Computed properties of Ge7C (P3m1)

Ge7C was modelled from Ge7Si (P3m1; itself made from Ge by substitution) by replacing Si by C.

Structure relaxed by LDA in the program GPAW. Relaxed separately: the machine-learned potential SevenNet-0.

Computing times, on virtual CPUs of a shared server
Method | k-points | One run
LDA (GPAW) | 11×11×3 | 80 s on 2 CPUs
rSCAN (VASP) | 11×11×3 | not given
SevenNet-0 | n/a | under 1 s on 1 CPU
One run is the wall time to compute the 8-atom cell from scratch, at fixed geometry with those k-points, plus any analysis of its bands, orbitals and charges, which differs between methods.

The density of states is a broadened average over interpolated bands, and can be 20% or more from the value at the Fermi level itself. The orbitals' densities at the program's own Fermi level add up to more than the LDA density of states. Two such values in three are over 10% too low, and some by half. The formation energy's elemental references include diamond-cubic C.

The crystal is trigonal (P3m1). Its primitive cell in POSCAR format:
Ge7C
1.0
3.7984 0 0
-1.8992 3.2895 0
0 0 12.5493
C Ge
1 7
Direct
0 0 0.4106
0 0 0.5681
0 0 0.9072
0 0 0.0997
0.3333 0.6667 0.3667
0.6667 0.3333 0.6416
0.6667 0.3333 0.8346
0.3333 0.6667 0.1714

Formation energy (eV/atom): LDA gives 0.351, SevenNet-0 gives 0.302
Volume per atom (Å³): LDA gives 19.60, SevenNet-0 gives 20.10
Bulk modulus (GPa): SevenNet-0 gives 62
Density of states at E_F (states/eV per atom): LDA gives 0.08
Shear modulus (GPa): SevenNet-0 gives 19
Highest phonon at Γ (cm⁻¹): LDA gives 645, SevenNet-0 gives 537

It has no band gap in LDA. Local-orbital LDA in the program CP2K disagrees on the shear modulus, giving 58 GPa.

At 0 K, LDA finds no imaginary vibration at the zone centre. In LDA it is unstable against its elements.